Computed properties of La2Ir2AlGa2 (Cm)

La2Ir2AlGa2 was derived from La2Ir2Al3 (C2/m) by replacing 66.7% of the Al by Ga in an ordered pattern.

The geometry is from r2SCAN (our DFT code, 500 eV cutoff) under symmetry constraints. Values from PBEsol (our DFT code) and the machine-learned potential PET-OMAD-S follow a separate relaxation.

Computing times, on virtual CPUs of a shared AMD EPYC server
Method | k-points | One run
r2SCAN (our DFT code) | 11×11×6 | 3.4 min on 1 CPU
PBEsol (our DFT code) | 11×11×6 | 2.2 min on 1 CPU
PET-OMAD-S | n/a | under 1 s on 1 CPU
One run is the wall time to compute the 7-atom cell from scratch, at fixed geometry with those k-points, plus any analysis of its bands, orbitals and charges, which differs between methods.

The density of states is a broadened average over interpolated bands, and can be 20% or more from the value at the Fermi level itself.

The crystal is monoclinic (Cm). Its primitive cell in fractional coordinates:
a, b, c = 5.759, 5.759, 7.353 Å; α, β, γ = 115.51°, 115.51°, 42.23°
Ga 0.0034 0.0034 0.9995
Ga 0.1457 0.1457 0.4362
Al 0.8445 0.8445 0.5649
La 0.3599 0.3599 0.2377
La 0.6409 0.6409 0.7676
Ir 0.3698 0.3698 0.7898
Ir 0.6359 0.6359 0.2043

At 0 K, PBEsol finds no imaginary vibration at the zone centre. Its r2SCAN energy of mixing from La2Ir2Al3 and La2Ir2Ga3 in the C2/m structure is +4 meV/atom.

Property | r2SCAN | PBEsol | PET-OMAD-S
Formation energy (eV/atom) | −0.812 | −0.728 | −0.767
Volume per atom (Å³) | 20.77 | 20.14 | 20.21
Bulk modulus (GPa) | 106 | 108 | 102
Density of states within 0.4 eV of E_F (states/eV per atom) | 0.55 | 0.58 | n/a
Shear modulus (GPa) | 39 | 43 | 33
Debye temperature from elasticity (K) | 246 | 256 | 227

It has no band gap in r2SCAN. PBEsol in the program GPAW has no result, as it didn't converge within the allowed steps.